Relaxed structures: VHfTaSe6

In VHfTaSe6, every Se atom was replaced by S or Te. Each began in the structure of VHfTaSe6, and the atoms and the lattice relaxed within its symmetry.

VHfTaSe6 (R3), spin-polarized, relaxed in rev-vdW-DF2 (VASP):
{"group": "R3", "cell": {"a": 6.151, "c": 18.436}, "sites": [["Hf", "3a", 0, 0, 0.3333], ["Se", "9b", 0.0119, 0.3387, 0.7532], ["Se", "9b", 0.0122, 0.6737, 0.5801], ["Ta", "3a", 0, 0, 0.6667], ["V", "3a", 0, 0, 0]]}

VHfTaS6 (R3), held on the lattice of VHfTaSe6, spin-polarized, relaxed in rev-vdW-DF2 (VASP):
{"group": "R3", "cell": {"a": 6.151, "c": 18.436}, "sites": [["Hf", "3a", 0, 0, 0.3334], ["S", "9b", 0.0113, 0.3355, 0.7439], ["S", "9b", 0.0114, 0.6758, 0.5894], ["Ta", "3a", 0, 0, 0.6665], ["V", "3a", 0, 0, 0.0001]]}
